Computed properties of ScInAl2N4 (C2/m)

The starting structure is that of ScN (Fm-3m), with 1/2 of the Sc replaced by Al and 1/4 of the Sc replaced by In in one ordered arrangement.

How was it computed?
Structure relaxed by r2SCAN in the program VASP. Also run on that structure: the hybrid HSE06 (VASP).

Computing times, on virtual CPUs of a shared Intel Xeon server
Method | k-points | One run
r2SCAN (VASP) | 9×9×5 | not given
MS2 (GPAW) | 9×9×5 | 6 min on 6 CPUs
TASK (VASP) | 9×9×5 | not given
B3PW91 (VASP) | 5×5×3 | not given
HSE06 (VASP) | 5×5×3 | not given
HSE06+BSE (VASP) | 9×9×5 | not given
One run is the wall time to compute the 8-atom cell from scratch, at fixed geometry with those k-points, plus any analysis of its bands, orbitals and charges, which differs between methods. The time of a method with +BSE in its name includes its semilocal bands and screening, but not the run whose gap it borrows.

A mobility here is the drift mobility that phonons alone allow, with no impurities, defects or alloy disorder; a Hall mobility can be 0.6 to 2 times that. It is from the Boltzmann equation at the r2SCAN geometry, with bands fitted to a separate HSE06 run and spin–orbit coupling added. The phonons and couplings are PBEsol's, as the program for them takes no meta-GGA. The phonons are adjusted to match the speeds of sound and zone-centre vibrations of r2SCAN (VASP), and PBEsol's permittivity is lowered by a rule tuned to measured ones. In tests with r2SCAN the mobility was 0.7 to 1.2 times the highest measured one for the purest crystals (Si, Ge, GaAs and InP). Across 33 crystals this ratio was typically 1.3, as it was with PBEsol, and between 0.8 and 5 in four cases out of five. A change of under about 10% can be numerical.

Where are the atoms?
{"space_group": "C2/m (No. 12)", "abc_angstrom": [10.216, 3.063, 5.26], "angles": [90, 99.81, 90], "sites": [["N", "4i", 0.8588, 0, 0.1218], ["N", "4i", 0.3628, 0, 0.6153], ["Al", "4i", 0.25, 0, 0.2505], ["Sc", "2c", 0, 0, 0.5], ["In", "2b", 0, 0.5, 0]]}

What is known of its stability?
At 0 K, r2SCAN finds no imaginary vibration at the zone centre.

What does the calculation predict?
Property | r2SCAN | HSE06
Band gap (eV) | 2.38 | 3.20
Formation energy (eV/atom) | −1.164 | n/a
Volume per atom (Å³) | 10.14 | n/a
Electron mobility at 300 K (mean over directions), in cm²/(V s) | 182 | n/a

In r2SCAN the gap is indirect; the valence edge is mainly N p; the conduction edge is mainly Sc d. Excitons were added by the Bethe-Salpeter equation (HSE06+BSE, in VASP), on r2SCAN bands moved rigidly to the gap of HSE06. The equation's k-mesh and limited bands can put its refractive index 5% off, or 10% near the absorption edge. HSE06's gap is often 1 to 3 eV too narrow in a wide-gap crystal, and about 1 eV in a thin film, which puts the excitons too low by as much, and an index up to 15% too high. In HSE06+BSE, the mean refractive index at 589 nm is 2.68.